Computed properties of Hf3Zr3Al2Sb2 (Amm2)

Hf3Zr3Al2Sb2 was modelled from Hf3AlSb (Cmmm; itself made from Hf3Si2 by substitution) by replacing 50% of the Hf by Zr in an ordered pattern.

Our DFT code relaxed the cell in r2SCAN, with our DFT code's soft PAW datasets, plane waves to 500 eV, Gaussian smearing of 0.1 eV. That geometry also served for BLYP (VASP). A copy was also relaxed with PBE (our DFT code) and the machine-learned potential MACE-MPA-0.

Computing times, on virtual CPUs of a shared Intel Xeon (Granite Rapids) server
Method | k-points | One run
r2SCAN (our DFT code) | 4×4×9 | 3.8 min on 1 CPU
r2SCAN (VASP) | 4×4×9 | not given
PBE (our DFT code) | 4×4×9 | 3.7 min on 1 CPU
BLYP (VASP) | 4×4×9 | not given
r2SCAN+rVV10 (VASP) | 4×4×9 | not given
MACE-MPA-0 | n/a | under 1 s on 1 CPU
One run is the wall time to compute the 10-atom cell from scratch, at fixed geometry with those k-points, plus any analysis of its bands, orbitals and charges, which differs between methods.

The density of states is a broadened average over interpolated bands, and can be 20% or more from the value at the Fermi level itself.

The crystal is orthorhombic (Amm2). Its primitive cell in POSCAR format:
Hf3Zr3Al2Sb2
1.0
5.2256 -5.4398 0
5.2256 5.4398 0
0 0 3.7258
Al Sb Zr Hf
2 2 3 3
Direct
0.3738 0.3727 0
0.6273 0.6262 0
0.8604 0.1396 0
0.1388 0.8612 0
0.1717 0.1711 0.5
0.8289 0.8283 0.5
0.3377 0.6623 0.5
0.6616 0.3384 0.5
0.5003 0.0006 0
0.9994 0.4997 0

Formation energy (eV/atom): r2SCAN gives −0.563, PBE gives −0.490, MACE-MPA-0 gives −0.469
Volume per atom (Å³): r2SCAN gives 21.18, PBE gives 21.34, MACE-MPA-0 gives 21.17
Bulk modulus (GPa): MACE-MPA-0 gives 113
Density of states within 0.4 eV of E_F (states/eV per atom): r2SCAN gives 0.65, PBE gives 0.72, BLYP gives 0.74

It has no band gap in r2SCAN, and the states at the Fermi level are mainly Hf d and Zr d.

At 0 K, MACE-MPA-0 finds no imaginary vibration in a supercell of 20 atoms. Its r2SCAN energy of mixing from Hf3AlSb and Zr3AlSb in the Cmmm structure is −13 meV/atom.